Computed properties of CsRbLiCdF6 (F-43m)

This crystal was derived from Rb2LiCdF6 (Fm-3m) by replacing 50% of the Rb by Cs in an ordered pattern.

Method
The geometry is from PBEsol (Quantum ESPRESSO, 45 Ry cutoff) under symmetry constraints. Values from the machine-learned potential SevenNet-0 and r2SCAN (VASP) follow a separate relaxation.

Computing times, on virtual CPUs of a shared Intel Xeon server
Method | k-points | One run
PBEsol (Quantum ESPRESSO) | 6×6×6 | 1.8 min on 2 CPUs
r2SCAN (VASP) | 6×6×6 | not given
MS0 (VASP) | 6×6×6 | not given
SevenNet-0 | n/a | under 1 s on 1 CPU
One run is the wall time to compute the 10-atom cell from scratch, at fixed geometry with those k-points, plus any analysis of its bands, orbitals and charges, which differs between methods.

The density of states is a broadened average over interpolated bands, and can be 20% or more from the value at the Fermi level itself.

Structure
data_CsRbLiCdF6
_symmetry_space_group_name_H-M 'F-43m'
_symmetry_Int_Tables_number 216
_cell_length_a 8.525
_cell_length_b 8.525
_cell_length_c 8.525
_cell_angle_alpha 90
_cell_angle_beta 90
_cell_angle_gamma 90
loop_
_atom_site_label
_atom_site_fract_x
_atom_site_fract_y
_atom_site_fract_z
Li1 0 0 0
F1 0 0 0.2466
Cs1 0.25 0.25 0.75
Rb1 0.25 0.25 0.25
Cd1 0 0 0.5

Properties
Property | PBEsol | SevenNet-0 | r2SCAN
Formation energy (eV/atom) | −2.351 | −2.343 | −2.571
Volume per atom (Å³) | 15.49 | 16.78 | 15.58
Bulk modulus (GPa) | 41 | 33 | n/a
Density of states within 0.4 eV of E_F (states/eV per atom) | 0.78 | n/a | 0.78
Shear modulus (GPa) | 17 | 8 | n/a
Debye temperature from elasticity (K) | 250 | 180 | n/a

It has no band gap in PBEsol, and the states at the Fermi level are mainly F p. In VASP, PBEsol gives a density of states within 0.4 eV of E_F of 0.86 states/eV per atom. The hybrid HSE06 in the program VASP has no result, as it failed a test of convergence.

Stability
At 0 K, PBEsol finds no imaginary vibration at the zone centre, though SevenNet-0 finds it unstable, with imaginary vibration in a supercell of 80 atoms (down to 29i cm⁻¹).